Crystal record: CoPdMnNi (R-3m)

CoPdMnNi was modelled from CoPdNi2 (R-3m) by making a 2 + 2 superlattice of Ni and Mn (0001) planes.

How was it computed?
Structure relaxed by PBEsol in a DFT program. Relaxed separately: the machine-learned potential SevenNet-l3i5 and r2SCAN.

Computing times, on virtual CPUs of a shared AMD EPYC server
Method | k-points | One run
PBEsol | 15×15×15 | 1.7 min on 4 CPUs
r2SCAN | 15×15×15 | 2.1 min on 4 CPUs
SevenNet-l3i5 | n/a | under 1 s on 1 CPU
PBEsol+DMFT (w2dynamics) | 16×16×16 | not given
One run is the wall time to compute the 8-atom cell from scratch, at fixed geometry with those k-points, plus any analysis of its bands, orbitals and charges, which differs between methods. DMFT's k-points and times are for primitive cells, which can have fewer atoms, and one run covers its bands and all the iterations of its loop.

The formation energy's elemental references include antiferromagnetic fcc Mn. The density of states is a broadened average over interpolated bands, and can be 20% or more from the value at the Fermi level itself. Bulk CoPdMnNi (2 + 2 superlattice) was computed with parallel spins. At its relaxed geometry under PBEsol, the lower of two antiparallel starts ends within 15 meV per magnetic atom, so the true order is left open.

Where are the atoms?
The crystal is trigonal (R-3m). Its primitive cell in extended XYZ format, in Å:
8
Lattice="2.5534 0 0 -1.2767 2.2113 0 1.2767 -0.7371 16.4571" pbc="T T T"
Co 0 0 0
Co 1.277 0.737 8.229
Mn 2.553 0 6.298
Mn 0 1.474 10.16
Ni 1.277 0.737 14.524
Ni 1.277 0.737 1.933
Pd 0 1.474 4.124
Pd 2.553 0 12.333

What does the calculation predict?
Property | PBEsol | SevenNet-l3i5 | r2SCAN
Formation energy (eV/atom) | 0.123 | 0.120 | n/a
Spin moment per atom (μB) | 0.84 | n/a | 1.67
Volume per atom (Å³) | 11.62 | 11.95 | n/a
Density of states within 0.4 eV of E_F (states/eV per atom) | 1.41 | n/a | 0.78

It has no band gap in PBEsol, and the states at the Fermi level are mainly Mn d, Co d and Ni d. Dynamical mean-field theory (PBEsol+DMFT in w2dynamics; U = 7.3 eV and J = 0.88 eV on Co d; U = 6 eV and J = 0.76 eV on Mn d; U = 8.5 eV and J = 0.93 eV on Ni d; U = 5.1 eV and J = 0.7 eV on Pd d) describes the paramagnet at 600 K. Such results depend on U and J. The paramagnet is a bad metal, in which d electrons of Mn scatter too strongly to form quasiparticles, so it has no mass enhancement. It has unscreened d moments of up to 3.1 μB.

What is known of its stability?
At 0 K, PBEsol finds no imaginary vibration at the zone centre, though SevenNet-l3i5 finds almost no stiffness against one strain. In PBEsol it is unstable against its elements.